Relaxed structures: Nb2CoCuSn2

A uniaxial stress strained Nb2CoCuSn2 along [1-100]. Positive strain is tensile. The atoms and the rest of the lattice relaxed, so that the only stress is the imposed one.

Nb2CoCuSn2 (P3m1), +1.5% uniaxial strain along [1-100], relaxed in PBEsol (VASP):
{"group": "Cm", "cell": {"a": 7.642, "b": 4.326, "c": 5.969, "beta": 90.13}, "sites": [["Co", "2a", 0.163, 0.5, 0.1819], ["Cu", "2a", 0.336, 0, 0.7057], ["Nb", "2a", 0.0003, 0, 0.0097], ["Nb", "2a", 0.0006, 0, 0.4988], ["Sn", "2a", 0.1683, 0.5, 0.7539], ["Sn", "2a", 0.3318, 0, 0.254]]}

Nb2CoCuSn2 (P3m1), +1.5% uniaxial strain along [1-100], relaxed in PBE (CP2K):
{"group": "Cm", "cell": {"a": 7.761, "b": 4.391, "c": 6.16, "beta": 90.19}, "sites": [["Co", "2a", 0.1624, 0.5, 0.1744], ["Cu", "2a", 0.3363, 0, 0.6961], ["Nb", "2a", 0.0004, 0, 0.0163], ["Nb", "2a", 0.0008, 0, 0.5037], ["Sn", "2a", 0.1685, 0.5, 0.7573], ["Sn", "2a", 0.3317, 0, 0.2563]]}

Nb2CoCuSn2 (P3m1), +3% uniaxial strain along [1-100], relaxed in PBEsol (VASP):
{"group": "Cm", "cell": {"a": 7.755, "b": 4.31, "c": 5.902, "beta": 90.22}, "sites": [["Co", "2a", 0.1598, 0.5, 0.1881], ["Cu", "2a", 0.3384, 0, 0.7101], ["Nb", "2a", 0.0008, 0, 0.0064], ["Nb", "2a", 0.0009, 0, 0.4966], ["Sn", "2a", 0.1697, 0.5, 0.7516], ["Sn", "2a", 0.3304, 0, 0.2513]]}

Nb2CoCuSn2 (P3m1), +3% uniaxial strain along [1-100], relaxed in PBE (CP2K):
{"group": "Cm", "cell": {"a": 7.876, "b": 4.368, "c": 6.103, "beta": 90.37}, "sites": [["Co", "2a", 0.1583, 0.5, 0.1782], ["Cu", "2a", 0.3391, 0, 0.6998], ["Nb", "2a", 0.001, 0, 0.0143], ["Nb", "2a", 0.0013, 0, 0.5017], ["Sn", "2a", 0.1702, 0.5, 0.7553], ["Sn", "2a", 0.3301, 0, 0.2546]]}

Nb2CoCuSn2 (P3m1), +4.5% uniaxial strain along [1-100], relaxed in PBEsol (VASP):
{"group": "Cm", "cell": {"a": 7.868, "b": 4.338, "c": 5.712, "beta": 90.0}, "sites": [["Co", "2a", 0.1587, 0.5, 0.2337], ["Cu", "2a", 0.3392, 0, 0.7338], ["Nb", "2a", 0.0011, 0, 0.9856], ["Nb", "2a", 0.0011, 0, 0.4826], ["Sn", "2a", 0.1705, 0.5, 0.7341], ["Sn", "2a", 0.3295, 0, 0.2341]]}

Nb2CoCuSn2 (P3m1), +4.5% uniaxial strain along [1-100], other dimensions held, relaxed in PBEsol (VASP):
{"group": "Cm", "cell": {"a": 7.868, "b": 4.347, "c": 6.025, "beta": 90.0}, "sites": [["Co", "2a", 0.1584, 0.5, 0.18], ["Cu", "2a", 0.3392, 0, 0.7016], ["Nb", "2a", 0.001, 0, 0.0124], ["Nb", "2a", 0.0014, 0, 0.5009], ["Sn", "2a", 0.1702, 0.5, 0.7552], ["Sn", "2a", 0.3298, 0, 0.2539]]}

Nb2CoCuSn2 (P3m1), +4.5% uniaxial strain along [1-100], other dimensions held, relaxed in PBE (CP2K):
{"group": "Cm", "cell": {"a": 7.991, "b": 4.415, "c": 6.211, "beta": 90.0}, "sites": [["Co", "2a", 0.1571, 0.5, 0.1734], ["Cu", "2a", 0.3396, 0, 0.6921], ["Nb", "2a", 0.0014, 0, 0.0196], ["Nb", "2a", 0.0018, 0, 0.5052], ["Sn", "2a", 0.1704, 0.5, 0.7581], ["Sn", "2a", 0.3296, 0, 0.2557]]}
